Orthorhombic AuBiMo2O6 from first principles

This crystal was modelled from AuBiV2O6 (Pmm2; itself made from PbTiO3 by substitution) by replacing V by Mo.

Method
VASP relaxed the cell in PBEsol, with PBE PAW potentials (O, Mo_sv, Au, Bi_d), a 520 eV cutoff, Gaussian smearing of 0.1 eV.

Computing times, on virtual CPUs of a shared server
Method | k-points | One run
PBEsol (VASP) | 10×5×7 | 2.2 min on 6 CPUs
SCAN (VASP) | 10×5×7 | 3.9 min on 16 CPUs
One run is the wall time to compute the 10-atom cell from scratch, at fixed geometry with those k-points, plus any analysis of its bands, orbitals and charges, which differs between methods.

An atom moved by 1.1 Å as the cell relaxed, so its bonds may not be those that it was built with. A machine-learned potential finds that this structure, once disturbed, distorts and gains at least 46 meV per atom. The density of states is a broadened average over interpolated bands, and can be 20% or more from the value at the Fermi level itself.

Structure
The crystal is orthorhombic (Pmm2). Its primitive cell in fractional coordinates:
a, b, c = 3.594, 7.57, 4.733 Å; α, β, γ = 90°, 90°, 90°
O 0.5 0 0.5583
O 0 0.2616 0.499
O 0.5 0.3045 0.997
O 0.5 0.5 0.4978
O 0 0.7384 0.499
O 0.5 0.6955 0.997
Mo 0.5 0.2194 0.3591
Mo 0.5 0.7806 0.3591
Au 0 0 0.0437
Bi 0 0.5 0.8096

Properties
Property | PBEsol
Formation energy (eV/atom) | −1.366
Volume per atom (Å³) | 12.88
Density of states at E_F (states/eV per atom) | 0.41

It has no band gap in PBEsol, and the states at the Fermi level are mainly Mo d. The machine-learned potential SevenNet-l3i5 has no result, as it relaxes the crystal to another structure.